Relaxed structures: Ni3Sn

In Ni3Sn, one Ni atom in 24 was replaced by Na or Ir. All runs used one cell of 32 atoms, in which the atoms and the lattice relaxed.

Na substituting for Ni in Ni3Sn (Pm-3m), 1 in 24, relaxed in r2SCAN:
{"group": "P4/mmm", "cell": {"a": 7.464, "c": 7.359}, "sites": [["Na", "1a", 0, 0, 0], ["Ni", "1b", 0, 0, 0.5], ["Ni", "1c", 0.5, 0.5, 0], ["Ni", "1d", 0.5, 0.5, 0.5], ["Ni", "2e", 0, 0.5, 0.5], ["Ni", "2f", 0, 0.5, 0], ["Ni", "8s", 0, 0.2605, 0.2517], ["Ni", "8t", 0.2511, 0.5, 0.2539], ["Sn", "4j", 0.2582, 0.2582, 0], ["Sn", "4k", 0.2482, 0.2482, 0.5]]}

Na substituting for Ni in Ni3Sn (Pm-3m), 1 in 24, relaxed in PBEsol:
{"group": "P4/mmm", "cell": {"a": 7.438, "c": 7.34}, "sites": [["Na", "1a", 0, 0, 0], ["Ni", "1b", 0, 0, 0.5], ["Ni", "1c", 0.5, 0.5, 0], ["Ni", "1d", 0.5, 0.5, 0.5], ["Ni", "2e", 0, 0.5, 0.5], ["Ni", "2f", 0, 0.5, 0], ["Ni", "8s", 0, 0.2603, 0.2521], ["Ni", "8t", 0.2511, 0.5, 0.2536], ["Sn", "4j", 0.2579, 0.2579, 0], ["Sn", "4k", 0.2484, 0.2484, 0.5]]}

Ir substituting for Ni in Ni3Sn (Pm-3m), 1 in 24, relaxed in r2SCAN:
{"group": "P4/mmm", "cell": {"a": 7.411, "c": 7.4}, "sites": [["Ir", "1a", 0, 0, 0], ["Ni", "1b", 0, 0, 0.5], ["Ni", "1c", 0.5, 0.5, 0], ["Ni", "1d", 0.5, 0.5, 0.5], ["Ni", "2e", 0, 0.5, 0.5], ["Ni", "2f", 0, 0.5, 0], ["Ni", "8s", 0, 0.2534, 0.2528], ["Ni", "8t", 0.25, 0.5, 0.2511], ["Sn", "4j", 0.254, 0.254, 0], ["Sn", "4k", 0.2504, 0.2504, 0.5]]}

Ir substituting for Ni in Ni3Sn (Pm-3m), 1 in 24, relaxed in PBEsol:
{"group": "P4/mmm", "cell": {"a": 7.389, "c": 7.375}, "sites": [["Ir", "1a", 0, 0, 0], ["Ni", "1b", 0, 0, 0.5], ["Ni", "1c", 0.5, 0.5, 0], ["Ni", "1d", 0.5, 0.5, 0.5], ["Ni", "2e", 0, 0.5, 0.5], ["Ni", "2f", 0, 0.5, 0], ["Ni", "8s", 0, 0.2532, 0.2525], ["Ni", "8t", 0.2499, 0.5, 0.2513], ["Sn", "4j", 0.2542, 0.2542, 0], ["Sn", "4k", 0.2502, 0.2502, 0.5]]}
